Relaxed structures: Ge2SiC

Hydrostatic pressure was applied to Ge2SiC. The atoms and the lattice relaxed at each pressure.

Ge2SiC (P-6m2), unstable to distortion according to a learned potential, relaxed in r2SCAN+D3(BJ) (VASP):
{"group": "P-6m2", "cell": {"a": 3.655, "c": 7.572}, "sites": [["C", "1a", 0, 0, 0], ["Ge", "1b", 0, 0, 0.5], ["Ge", "1f", "2/3", "1/3", 0.5], ["Si", "1c", "1/3", "2/3", 0]]}

Ge2SiC (P-6m2), unstable to distortion according to a learned potential, relaxed in rev-vdW-DF2 (VASP):
{"group": "P-6m2", "cell": {"a": 3.688, "c": 7.334}, "sites": [["C", "1a", 0, 0, 0], ["Ge", "1b", 0, 0, 0.5], ["Ge", "1f", "2/3", "1/3", 0.5], ["Si", "1c", "1/3", "2/3", 0]]}

Ge2SiC (P-6m2), unstable to distortion according to a learned potential, relaxed in LDA (CP2K):
{"group": "P-6m2", "cell": {"a": 3.591, "c": 7.215}, "sites": [["C", "1a", 0, 0, 0], ["Ge", "1b", 0, 0, 0.5], ["Ge", "1f", "2/3", "1/3", 0.5], ["Si", "1c", "1/3", "2/3", 0]]}

Ge2SiC (P-6m2), at 0.5 GPa, relaxed in r2SCAN+D3(BJ) (VASP):
{"group": "P-6m2", "cell": {"a": 3.653, "c": 7.266}, "sites": [["C", "1a", 0, 0, 0], ["Ge", "1b", 0, 0, 0.5], ["Ge", "1f", "2/3", "1/3", 0.5], ["Si", "1c", "1/3", "2/3", 0]]}

Ge2SiC (P-6m2), at 0.5 GPa, relaxed in rev-vdW-DF2 (VASP):
{"group": "P-6m2", "cell": {"a": 3.684, "c": 7.142}, "sites": [["C", "1a", 0, 0, 0], ["Ge", "1b", 0, 0, 0.5], ["Ge", "1f", "2/3", "1/3", 0.5], ["Si", "1c", "1/3", "2/3", 0]]}

Ge2SiC (P-6m2), at 0.5 GPa, relaxed in LDA (CP2K):
{"group": "P-6m2", "cell": {"a": 3.592, "c": 7.003}, "sites": [["C", "1a", 0, 0, 0], ["Ge", "1b", 0, 0, 0.5], ["Ge", "1f", "2/3", "1/3", 0.5], ["Si", "1c", "1/3", "2/3", 0]]}

Ge2SiC (P-6m2), at 1 GPa, relaxed in r2SCAN+D3(BJ) (VASP):
{"group": "P-6m2", "cell": {"a": 3.649, "c": 7.139}, "sites": [["C", "1a", 0, 0, 0], ["Ge", "1b", 0, 0, 0.5], ["Ge", "1f", "2/3", "1/3", 0.5], ["Si", "1c", "1/3", "2/3", 0]]}

Ge2SiC (P-6m2), at 1 GPa, relaxed in rev-vdW-DF2 (VASP):
{"group": "P-6m2", "cell": {"a": 3.68, "c": 6.991}, "sites": [["C", "1a", 0, 0, 0], ["Ge", "1b", 0, 0, 0.5], ["Ge", "1f", "2/3", "1/3", 0.5], ["Si", "1c", "1/3", "2/3", 0]]}

Ge2SiC (P-6m2), at 1 GPa, relaxed in LDA (CP2K):
{"group": "P-6m2", "cell": {"a": 3.589, "c": 6.869}, "sites": [["C", "1a", 0, 0, 0], ["Ge", "1b", 0, 0, 0.5], ["Ge", "1f", "2/3", "1/3", 0.5], ["Si", "1c", "1/3", "2/3", 0]]}

Ge2SiC (P-6m2), at 1.5 GPa, relaxed in r2SCAN+D3(BJ) (VASP):
{"group": "P-6m2", "cell": {"a": 3.646, "c": 7.021}, "sites": [["C", "1a", 0, 0, 0], ["Ge", "1b", 0, 0, 0.5], ["Ge", "1f", "2/3", "1/3", 0.5], ["Si", "1c", "1/3", "2/3", 0]]}

Ge2SiC (P-6m2), at 1.5 GPa, relaxed in rev-vdW-DF2 (VASP):
{"group": "P-6m2", "cell": {"a": 3.676, "c": 6.866}, "sites": [["C", "1a", 0, 0, 0], ["Ge", "1b", 0, 0, 0.5], ["Ge", "1f", "2/3", "1/3", 0.5], ["Si", "1c", "1/3", "2/3", 0]]}

Ge2SiC (P-6m2), at 1.5 GPa, relaxed in LDA (CP2K):
{"group": "P-6m2", "cell": {"a": 3.586, "c": 6.757}, "sites": [["C", "1a", 0, 0, 0], ["Ge", "1b", 0, 0, 0.5], ["Ge", "1f", "2/3", "1/3", 0.5], ["Si", "1c", "1/3", "2/3", 0]]}
